Relaxed structures: NiCu3

Films of NiCu3 with (110) faces were cut to different thicknesses. Each has the bulk's composition, and bare surfaces. Indices refer to the conventional cell of the ordered crystal (Pmmm). On the cubic axes of the simpler crystal in which Ni and Cu aren't told apart, (110) is of the type {111}. The in-plane lattice was held at the bulk's, and all atoms relaxed.

The (110) surface of NiCu3 (Pmmm), 4.1 Å film, relaxed in PBEsol (GPAW):
8
Lattice="5.0282 0 0 0 4.3282 0 0 0 15.0446" pbc="T T F"
Cu 1.27 0.689 6.485
Cu 3.758 0.689 6.485
Cu 0 2.861 6.5
Ni 2.514 2.845 6.585
Cu 0 1.431 8.544
Ni 2.514 1.446 8.46
Cu 1.27 3.603 8.559
Cu 3.758 3.603 8.559

The (110) surface of NiCu3 (Pmmm), 6.1 Å film, relaxed in PBEsol (GPAW):
12
Lattice="5.0282 0 0 0 4.3282 0 0 0 17.0892" pbc="T T F"
Cu 1.273 0.685 6.502
Cu 3.756 0.685 6.502
Cu 0 2.855 6.478
Ni 2.514 2.824 6.57
Cu 0 1.418 8.545
Ni 2.514 1.418 8.545
Cu 1.266 3.582 8.545
Cu 3.762 3.582 8.545
Ni 2.514 0.013 10.52
Cu 1.273 2.152 10.587
Cu 3.756 2.152 10.587
Cu 0 4.31 10.611

The (110) surface of NiCu3 (Pmmm), 8.2 Å film, relaxed in PBEsol (GPAW):
16
Lattice="5.0282 0 0 0 4.3282 0 0 0 19.1338" pbc="T T F"
Cu 1.274 0.696 6.499
Cu 3.754 0.696 6.499
Cu 0 2.867 6.484
Ni 2.514 2.84 6.577
Cu 0 1.421 8.534
Ni 2.514 1.418 8.54
Cu 1.271 3.589 8.552
Cu 3.757 3.589 8.552
Cu 1.271 2.121 10.582
Cu 3.757 2.121 10.582
Cu 0 4.289 10.599
Ni 2.514 4.292 10.594
Cu 1.274 0.686 12.635
Cu 3.754 0.686 12.635
Cu 0 2.843 12.65
Ni 2.514 2.87 12.557
